Crystal record: Pd4AuNiSn4 (Pm)

Pd4AuNiSn4 was derived from Pd4AuCuSn4 (Pm; itself made from Pd2AuSn2 by substitution) by replacing Cu by Ni.

The geometry is from r2SCAN (500 eV cutoff) under symmetry constraints. Values from the hybrid HSE06, PBEsol and the machine-learned potential MACE-MPA-0 follow a separate relaxation.

Computing times, on virtual CPUs of a shared AMD EPYC server
Method | k-points | One run
r2SCAN | 6×7×4 | 2.6 min on 1 CPU
PBEsol | 6×7×4 | 96 s on 1 CPU
r2SCAN+rVV10 | 6×7×4 | 94 s on 1 CPU
HSE06 | 6×7×4 | 91 s on 8 CPUs
MACE-MPA-0 | n/a | under 1 s on 1 CPU
One run is the wall time to compute the 10-atom cell from scratch, at fixed geometry with those k-points, plus any analysis of its bands, orbitals and charges, which differs between methods.

The properties listed below are for a state with no moment on Ni. HSE06 tends to make a metal's bands too wide and its moments too large, so a GGA is often nearer to measurement. The density of states is a broadened average over interpolated bands, and can be 20% or more from the value at the Fermi level itself.

The crystal is monoclinic (Pm). Its primitive cell in POSCAR format:
Pd4AuNiSn4
1.0
0 0.1377 5.4737
-4.3436 0 0
0 -7.8656 -0.3017
Ni Pd Sn Au
1 4 4 1
Direct
0.005 0 0.1516
0.2074 0 0.8312
0.4922 0.5 0.7095
0.2711 0.5 0.3405
0.5084 0 0.1718
0.7266 0 0.8631
0.2266 0.5 0.0115
0.7753 0.5 0.2866
0.3228 0 0.5103
0.9646 0.5 0.624

At 0 K, PBEsol finds no imaginary vibration at the zone centre.

Property | r2SCAN | HSE06 | PBEsol | MACE-MPA-0
Formation energy (eV/atom) | −0.327 | −0.468 | −0.386 | −0.367
Volume per atom (Å³) | 18.68 | 18.58 | 18.31 | 19.28
Bulk modulus (GPa) | 122 | n/a | 130 | 99
Density of states at E_F (states/eV per atom) | 0.42 | 0.34 | 0.43 | n/a
Shear modulus (GPa) | 32 | n/a | 34 | 25
Debye temperature from elasticity (K) | 222 | n/a | 230 | 200
Highest phonon at Γ (cm⁻¹) | n/a | n/a | 238 | 210

It has no band gap in r2SCAN. It has none in HSE06 either. With 7×9×5 k-points in place of 6×7×4, r2SCAN gives a density of states at E_F of 0.38 states/eV per atom.